Relaxed structures: In2SeS

Biaxial strain was applied to In2SeS in the (0001) plane. Positive strain is tensile. The atoms and the rest of the lattice relaxed, so that the only stress is the imposed one.

In2SeS (P-6m2), relaxed in rev-vdW-DF2 (Quantum ESPRESSO):
{"group": "P-6m2", "cell": {"a": 3.973, "c": 16.63}, "sites": [["In", "2g", 0, 0, 0.416], ["In", "2i", "2/3", "1/3", 0.0843], ["S", "2g", 0, 0, 0.153], ["Se", "2i", "2/3", "1/3", 0.337]]}

In2SeS (P-6m2), relaxed in LDA (GPAW):
{"group": "P-6m2", "cell": {"a": 3.882, "c": 16.12}, "sites": [["In", "2g", 0, 0, 0.4154], ["In", "2i", "2/3", "1/3", 0.085], ["S", "2g", 0, 0, 0.1554], ["Se", "2i", "2/3", "1/3", 0.334]]}

In2SeS (P-6m2), relaxed in r2SCAN+D4 (VASP):
{"group": "P-6m2", "cell": {"a": 3.952, "c": 16.731}, "sites": [["In", "2g", 0, 0, 0.4167], ["In", "2i", "2/3", "1/3", 0.0836], ["S", "2g", 0, 0, 0.1506], ["Se", "2i", "2/3", "1/3", 0.3388]]}

In2SeS (P-6m2), -1% biaxial strain in the (0001) plane, relaxed in rev-vdW-DF2 (Quantum ESPRESSO):
{"group": "P-6m2", "cell": {"a": 3.934, "c": 16.748}, "sites": [["In", "2g", 0, 0, 0.4166], ["In", "2i", "2/3", "1/3", 0.0837], ["S", "2g", 0, 0, 0.1533], ["Se", "2i", "2/3", "1/3", 0.3369]]}

In2SeS (P-6m2), -1% biaxial strain in the (0001) plane, relaxed in LDA (GPAW):
{"group": "P-6m2", "cell": {"a": 3.843, "c": 16.236}, "sites": [["In", "2g", 0, 0, 0.4161], ["In", "2i", "2/3", "1/3", 0.0843], ["S", "2g", 0, 0, 0.1556], ["Se", "2i", "2/3", "1/3", 0.3339]]}

In2SeS (P-6m2), -1% biaxial strain in the (0001) plane, relaxed in r2SCAN+D4 (VASP):
{"group": "P-6m2", "cell": {"a": 3.911, "c": 16.841}, "sites": [["In", "2g", 0, 0, 0.4174], ["In", "2i", "2/3", "1/3", 0.083], ["S", "2g", 0, 0, 0.151], ["Se", "2i", "2/3", "1/3", 0.3386]]}

In2SeS (P-6m2), +1% biaxial strain in the (0001) plane, relaxed in rev-vdW-DF2 (Quantum ESPRESSO):
{"group": "P-6m2", "cell": {"a": 4.013, "c": 16.514}, "sites": [["In", "2g", 0, 0, 0.4153], ["In", "2i", "2/3", "1/3", 0.085], ["S", "2g", 0, 0, 0.1527], ["Se", "2i", "2/3", "1/3", 0.3371]]}

In2SeS (P-6m2), +1% biaxial strain in the (0001) plane, relaxed in LDA (GPAW):
{"group": "P-6m2", "cell": {"a": 3.921, "c": 16.002}, "sites": [["In", "2g", 0, 0, 0.4147], ["In", "2i", "2/3", "1/3", 0.0857], ["S", "2g", 0, 0, 0.1551], ["Se", "2i", "2/3", "1/3", 0.3342]]}

In2SeS (P-6m2), +1% biaxial strain in the (0001) plane, relaxed in r2SCAN+D4 (VASP):
{"group": "P-6m2", "cell": {"a": 3.99, "c": 16.613}, "sites": [["In", "2g", 0, 0, 0.4161], ["In", "2i", "2/3", "1/3", 0.0842], ["S", "2g", 0, 0, 0.1503], ["Se", "2i", "2/3", "1/3", 0.3389]]}

In2SeS (P-6m2), +2% biaxial strain in the (0001) plane, relaxed in rev-vdW-DF2 (Quantum ESPRESSO):
{"group": "P-6m2", "cell": {"a": 4.053, "c": 16.398}, "sites": [["In", "2g", 0, 0, 0.4146], ["In", "2i", "2/3", "1/3", 0.0857], ["S", "2g", 0, 0, 0.1524], ["Se", "2i", "2/3", "1/3", 0.3373]]}

In2SeS (P-6m2), +2% biaxial strain in the (0001) plane, relaxed in LDA (GPAW):
{"group": "P-6m2", "cell": {"a": 3.96, "c": 15.875}, "sites": [["In", "2g", 0, 0, 0.414], ["In", "2i", "2/3", "1/3", 0.0864], ["S", "2g", 0, 0, 0.1548], ["Se", "2i", "2/3", "1/3", 0.3342]]}

In2SeS (P-6m2), +2% biaxial strain in the (0001) plane, relaxed in r2SCAN+D4 (VASP):
{"group": "P-6m2", "cell": {"a": 4.029, "c": 16.488}, "sites": [["In", "2g", 0, 0, 0.4154], ["In", "2i", "2/3", "1/3", 0.0849], ["S", "2g", 0, 0, 0.1501], ["Se", "2i", "2/3", "1/3", 0.3389]]}

In2SeS (P-6m2), +2% biaxial strain in the (0001) plane, other dimensions held, relaxed in rev-vdW-DF2 (Quantum ESPRESSO):
{"group": "P-6m2", "cell": {"a": 4.053, "c": 16.631}, "sites": [["In", "2g", 0, 0, 0.4156], ["In", "2i", "2/3", "1/3", 0.0847], ["S", "2g", 0, 0, 0.1508], ["Se", "2i", "2/3", "1/3", 0.3391]]}

In2SeS (P-6m2), +2% biaxial strain in the (0001) plane, other dimensions held, relaxed in LDA (GPAW):
{"group": "P-6m2", "cell": {"a": 3.96, "c": 16.122}, "sites": [["In", "2g", 0, 0, 0.4151], ["In", "2i", "2/3", "1/3", 0.0853], ["S", "2g", 0, 0, 0.153], ["Se", "2i", "2/3", "1/3", 0.3362]]}

In2SeS (P-6m2), +2% biaxial strain in the (0001) plane, other dimensions held, relaxed in r2SCAN+D4 (VASP):
{"group": "P-6m2", "cell": {"a": 4.029, "c": 16.747}, "sites": [["In", "2g", 0, 0, 0.4165], ["In", "2i", "2/3", "1/3", 0.0838], ["S", "2g", 0, 0, 0.1482], ["Se", "2i", "2/3", "1/3", 0.341]]}
